RuFe3Sn4 (R3)

This crystal was built from RuFe3Si4 (R3; itself made from FeSi by substitution) by replacing Si by Sn.

Method
The geometry is from LDA (VASP, 520 eV cutoff) under symmetry constraints. Single-point runs followed with r2SCAN (VASP). Values from the machine-learned potential PET-OMat-S follow a separate relaxation.

Computing times, on virtual CPUs of a shared server
Method | k-points | One run
LDA (VASP) | 9×9×9 | 3.3 min on 12 CPUs
r2SCAN (VASP) | 9×9×9 | 17 min on 6 CPUs
PET-OMat-S | n/a | under 1 s on 1 CPU
One run is the wall time to compute the 8-atom cell from scratch, at fixed geometry with those k-points, plus any analysis of its bands, orbitals and charges, which differs between methods.

The density of states is a broadened average over interpolated bands, and can be 20% or more from the value at the Fermi level itself. The spins were started parallel, and another order may lie lower.

Structure
The crystal is trigonal (R3). Its primitive cell in extended XYZ format, in Å:
8
Lattice="3.5276 2.0367 2.8814 -3.5276 2.0367 2.8814 0 -4.0733 2.8814" pbc="T T T"
Sn -1.777 1.776 3.856
Sn 0 0 5.721
Sn -0.649 -2.427 3.856
Sn 2.427 0.651 3.856
Fe 1.79 -1.907 4.728
Fe 0.757 2.504 4.728
Fe -2.547 -0.596 4.728
Ru 0 0 3.105

Properties
Formation energy (eV/atom): LDA gives 0.056, PET-OMat-S gives 0.154
Spin moment per atom (μB): LDA gives 0.52, r2SCAN gives 0.73
Volume per atom (Å³): LDA gives 15.53, PET-OMat-S gives 17.21
Bulk modulus (GPa): PET-OMat-S gives 81
Density of states at E_F (states/eV per atom): LDA gives 0.87, r2SCAN gives 0.49

It has no band gap in LDA, and the states at the Fermi level are mainly Fe d. LDA in the program GPAW has no result, as it didn't converge within the allowed steps.

Stability
At 0 K, PET-OMat-S finds no imaginary vibration in a supercell of 64 atoms. In LDA it is unstable against its elements.